Monoclinic Ba4PtPd from first principles

The starting structure is a calculated one from the Alexandria database (agm005740417).

Structure relaxed by r2SCAN in our DFT code. Relaxed separately: the hybrid HSE06 (our DFT code), PBEsol (our DFT code) and the machine-learned potential PET-OMat-S.

Computing times, on virtual CPUs of a shared AMD EPYC server
Method | k-points | One run
r2SCAN (our DFT code) | 8×6×8 | 2.7 min on 1 CPU
PBEsol (our DFT code) | 8×6×8 | 73 s on 1 CPU
r2SCAN+SOC (our DFT code) | 8×6×8 | 78 s on 4 CPUs
HSE06 (our DFT code) | 7×5×7 | 49 s on 8 CPUs
HSEsol (our DFT code) | 7×5×7 | 51 s on 8 CPUs
PET-OMat-S | n/a | under 1 s on 1 CPU
One run is the wall time to compute the 6-atom cell from scratch, at fixed geometry with those k-points, plus any analysis of its bands, orbitals and charges, which differs between methods.

HSE06 tends to make a metal's bands too wide and its moments too large, so a GGA is often nearer to measurement. The density of states is a broadened average over interpolated bands, and can be 20% or more from the value at the Fermi level itself.

Property | r2SCAN | HSE06 | PBEsol | PET-OMat-S
Formation energy (eV/atom) | −0.591 | −0.621 | −0.504 | −0.520
Volume per atom (Å³) | 46.39 | 46.80 | 42.86 | 47.32
Bulk modulus (GPa) | n/a | 14 | 15 | 15
Density of states at E_F (states/eV per atom) | 0.49 | 0.44 | 0.46 | n/a
Shear modulus (GPa) | n/a | 6 | 7 | 11
Debye temperature from elasticity (K) | n/a | 103 | 105 | 133
Highest phonon at Γ (cm⁻¹) | 103 | 101 | 107 | 101

It has no band gap in r2SCAN. It has none in HSE06 or HSEsol either. Local-orbital vdW-DF-C09 in the program SIESTA has no result, as it relaxes the crystal to another structure.

At 0 K, r2SCAN finds no imaginary vibration at the zone centre.

{"space_group": "C2/m (No. 12)", "abc_angstrom": [17.194, 4.589, 7.955], "angles": [90, 117.5, 90], "sites": [["Pd", "2a", 0, 0, 0], ["Ba", "4i", 0.1114, 0, 0.7743], ["Ba", "4i", 0.6118, 0, 0.2821], ["Pt", "2d", 0, 0.5, 0.5]]}